Relaxed structures: Pd5Cu7

The amount of Pt in Pd5Cu7 was varied, by putting it in place of one Pd atom (next to 10 Cu and 2 Pd) in cells of 36, 24 and 12 atoms. In each cell the atoms and the lattice relaxed.

Pd5Cu7 (C2/m), relaxed in PBEsol:
{"group": "C2/m", "cell": {"a": 11.049, "b": 3.699, "c": 8.343, "beta": 115.95}, "sites": [["Cu", "2d", 0, 0.5, 0.5], ["Cu", "4i", 0.0799, 0.5, 0.2478], ["Cu", "4i", 0.0837, 0, 0.7555], ["Cu", "4i", 0.1668, 0.5, 0.0002], ["Pd", "2a", 0, 0, 0], ["Pd", "4i", 0.1575, 0, 0.4942], ["Pd", "4i", 0.246, 0.5, 0.7559]]}

Pd5Cu7 (C2/m), relaxed in r2SCAN+D3(BJ):
{"group": "C2/m", "cell": {"a": 11.031, "b": 3.695, "c": 8.334, "beta": 115.91}, "sites": [["Cu", "2d", 0, 0.5, 0.5], ["Cu", "4i", 0.0793, 0.5, 0.2476], ["Cu", "4i", 0.0839, 0, 0.7562], ["Cu", "4i", 0.1669, 0.5, 0.0003], ["Pd", "2a", 0, 0, 0], ["Pd", "4i", 0.1566, 0, 0.4933], ["Pd", "4i", 0.2456, 0.5, 0.7562]]}

Pt substituting for Pd (next to 10 Cu and 2 Pd) in Pd5Cu7 (C2/m), 6.67% Pt, relaxed in r2SCAN:
{"group": "C2/m", "cell": {"a": 11.1, "b": 11.152, "c": 8.416, "beta": 115.86}, "sites": [["Cu", "2d", 0, 0.5, 0.5], ["Cu", "4h", 0, 0.1664, 0.5], ["Cu", "4i", 0.0797, 0.5, 0.2481], ["Cu", "4i", 0.0836, 0, 0.7557], ["Cu", "4i", 0.1666, 0.5, 0.0002], ["Cu", "8j", 0.0795, 0.1664, 0.2474], ["Cu", "8j", 0.0838, 0.3332, 0.756], ["Cu", "8j", 0.1669, 0.1666, 0.0003], ["Pd", "4g", 0, 0.3342, 0], ["Pd", "4i", 0.1573, 0, 0.4948], ["Pd", "4i", 0.245, 0.5, 0.7555], ["Pd", "8j", 0.1562, 0.333, 0.4928], ["Pd", "8j", 0.2456, 0.1669, 0.7564], ["Pt", "2a", 0, 0, 0]]}

Pt substituting for Pd (next to 10 Cu and 2 Pd) in Pd5Cu7 (C2/m), 6.67% Pt, relaxed in PBEsol:
{"group": "C2/m", "cell": {"a": 11.03, "b": 11.087, "c": 8.369, "beta": 115.87}, "sites": [["Cu", "2d", 0, 0.5, 0.5], ["Cu", "4h", 0, 0.1665, 0.5], ["Cu", "4i", 0.08, 0.5, 0.2481], ["Cu", "4i", 0.0836, 0, 0.7553], ["Cu", "4i", 0.1668, 0.5, 0.0002], ["Cu", "8j", 0.0798, 0.1665, 0.2477], ["Cu", "8j", 0.0837, 0.3333, 0.7556], ["Cu", "8j", 0.1671, 0.1666, 0.0002], ["Pd", "4g", 0, 0.3341, 0], ["Pd", "4i", 0.1582, 0, 0.4954], ["Pd", "4i", 0.2456, 0.5, 0.7551], ["Pd", "8j", 0.1573, 0.3331, 0.4938], ["Pd", "8j", 0.2461, 0.1669, 0.7558], ["Pt", "2a", 0, 0, 0]]}

Pt substituting for Pd (next to 10 Cu and 2 Pd) in Pd5Cu7 (C2/m), 6.67% Pt, relaxed in r2SCAN+D3(BJ):
{"group": "C2/m", "cell": {"a": 11.018, "b": 11.07, "c": 8.363, "beta": 115.83}, "sites": [["Cu", "2d", 0, 0.5, 0.5], ["Cu", "4h", 0, 0.1664, 0.5], ["Cu", "4i", 0.0793, 0.5, 0.248], ["Cu", "4i", 0.0837, 0, 0.7557], ["Cu", "4i", 0.1667, 0.5, 0.0003], ["Cu", "8j", 0.0793, 0.1665, 0.2475], ["Cu", "8j", 0.0838, 0.3332, 0.7562], ["Cu", "8j", 0.1671, 0.1666, 0.0003], ["Pd", "4g", 0, 0.3341, 0], ["Pd", "4i", 0.1574, 0, 0.4947], ["Pd", "4i", 0.2449, 0.5, 0.7554], ["Pd", "8j", 0.1562, 0.333, 0.4929], ["Pd", "8j", 0.2457, 0.1668, 0.7562], ["Pt", "2a", 0, 0, 0]]}

Pt substituting for Pd (next to 10 Cu and 2 Pd) in Pd5Cu7 (C2/m), 10% Pt, relaxed in r2SCAN:
24
Lattice="-5.5558 1.8593 -0.0098 -0.0008 7.4348 0.0027 -1.8794 -1.8612 -7.5716" pbc="T T T"
Cu -5.579 1.854 -7.572
Pd -5.502 -0.005 -5.729
Cu -1.905 -0.005 -5.696
Cu -3.708 1.858 -5.729
Pd -5.504 3.72 -5.732
Cu -1.908 3.719 -5.696
Cu -3.706 5.573 -5.721
Cu -3.718 -0.001 -3.791
Pd -5.482 1.86 -3.752
Pd -1.956 1.86 -3.843
Cu -3.718 3.716 -3.789
Pd -1.954 5.573 -3.826
Pd -5.48 5.573 -3.736
Cu -3.73 1.86 -1.857
Cu -5.528 3.714 -1.882
Cu -5.531 7.437 -1.882
Pd -1.932 3.713 -1.846
Cu -3.728 5.575 -1.85
Pd -1.934 7.438 -1.85
Pt 0 0 0
Cu -1.847 1.856 -0.003
Pd 0 3.717 0.001
Cu -1.857 5.579 -0.007
Cu -3.71 7.438 -0.004

Pt substituting for Pd (next to 10 Cu and 2 Pd) in Pd5Cu7 (C2/m), 10% Pt, relaxed in PBEsol:
24
Lattice="-5.5201 1.849 -0.0066 -0.0005 7.3943 0.0014 -1.8626 -1.8499 -7.5257" pbc="T T T"
Cu -5.537 1.845 -7.526
Pd -5.471 -0.003 -5.689
Cu -1.887 -0.002 -5.66
Cu -3.681 1.849 -5.69
Pd -5.473 3.699 -5.692
Cu -1.889 3.699 -5.66
Cu -3.68 5.544 -5.683
Cu -3.691 0 -3.766
Pd -1.933 1.85 -3.811
Cu -3.692 3.697 -3.765
Pd -1.931 5.544 -3.798
Pd -5.452 1.85 -3.732
Pd -5.451 5.544 -3.72
Cu -5.494 3.695 -1.871
Cu -5.496 7.396 -1.871
Cu -3.703 1.85 -1.847
Pd -1.91 3.694 -1.839
Cu -3.702 5.545 -1.841
Pd -1.912 7.397 -1.842
Pt 0 0 0
Cu -1.838 1.847 -0.002
Pd 0 3.697 0.001
Cu -1.846 5.548 -0.005
Cu -3.682 7.396 -0.003

Pt substituting for Pd (next to 10 Cu and 2 Pd) in Pd5Cu7 (C2/m), 10% Pt, relaxed in r2SCAN+D3(BJ):
24
Lattice="-5.5162 1.8463 -0.0089 -0.0011 7.3817 0.0028 -1.8647 -1.848 -7.5229" pbc="T T T"
Cu -5.536 1.842 -7.523
Pd -5.462 -0.004 -5.69
Cu -1.894 -0.003 -5.659
Cu -3.681 1.845 -5.693
Pd -5.466 3.693 -5.694
Cu -1.896 3.692 -5.659
Cu -3.68 5.533 -5.684
Cu -3.69 -0.001 -3.766
Pd -1.941 1.847 -3.817
Cu -3.691 3.69 -3.765
Pd -1.939 5.534 -3.802
Pd -5.443 1.846 -3.727
Pd -5.441 5.533 -3.712
Cu -5.486 3.688 -1.87
Cu -5.488 7.383 -1.87
Cu -3.702 1.847 -1.845
Pd -1.916 3.687 -1.835
Cu -3.701 5.535 -1.836
Pd -1.92 7.385 -1.839
Pt 0 0 0
Cu -1.837 1.844 -0.003
Pd -0.001 3.691 0.001
Cu -1.846 5.538 -0.006
Cu -3.681 7.384 -0.003

Pt substituting for Pd (next to 10 Cu and 2 Pd) in Pd5Cu7 (C2/m), 20% Pt, relaxed in r2SCAN:
12
Lattice="0 -3.728 0 -5.5505 1.864 -0.0116 -1.8795 1.864 -7.5709" pbc="T T T"
Cu -5.584 1.864 -7.575
Pd -5.498 0 -5.732
Cu -1.906 0 -5.697
Cu -3.705 1.864 -5.725
Pd -1.956 -1.864 -3.833
Cu -3.715 0 -3.791
Pd -5.474 1.864 -3.75
Cu -3.725 -1.864 -1.857
Cu -5.524 0 -1.886
Pd -1.932 0 -1.851
Cu -1.846 -1.864 -0.008
Pt 0 0 0

Pt substituting for Pd (next to 10 Cu and 2 Pd) in Pd5Cu7 (C2/m), 20% Pt, relaxed in PBEsol:
12
Lattice="0 -3.7075 0 -5.5168 1.8538 -0.0079 -1.863 1.8538 -7.5243" pbc="T T T"
Cu -5.542 1.854 -7.527
Pd -5.469 0 -5.69
Cu -1.889 0 -5.659
Cu -3.681 1.854 -5.685
Pd -1.933 -1.854 -3.802
Cu -3.69 0 -3.766
Pd -5.446 1.854 -3.73
Cu -5.491 0 -1.873
Cu -3.699 -1.854 -1.847
Pd -1.911 0 -1.843
Cu -1.838 -1.854 -0.006
Pt 0 0 0

Pt substituting for Pd (next to 10 Cu and 2 Pd) in Pd5Cu7 (C2/m), 20% Pt, relaxed in r2SCAN+D3(BJ):
12
Lattice="0 -3.7021 0 -5.5102 1.851 -0.0107 -1.8647 1.851 -7.5236" pbc="T T T"
Cu -5.539 1.851 -7.526
Pd -5.458 0 -5.694
Cu -1.894 0 -5.66
Cu -3.678 1.851 -5.689
Pd -1.941 -1.851 -3.808
Cu -3.687 0 -3.767
Pd -5.434 1.851 -3.726
Cu -5.481 0 -1.875
Cu -3.697 -1.851 -1.845
Pd -1.917 0 -1.841
Cu -1.836 -1.851 -0.008
Pt 0 0 0
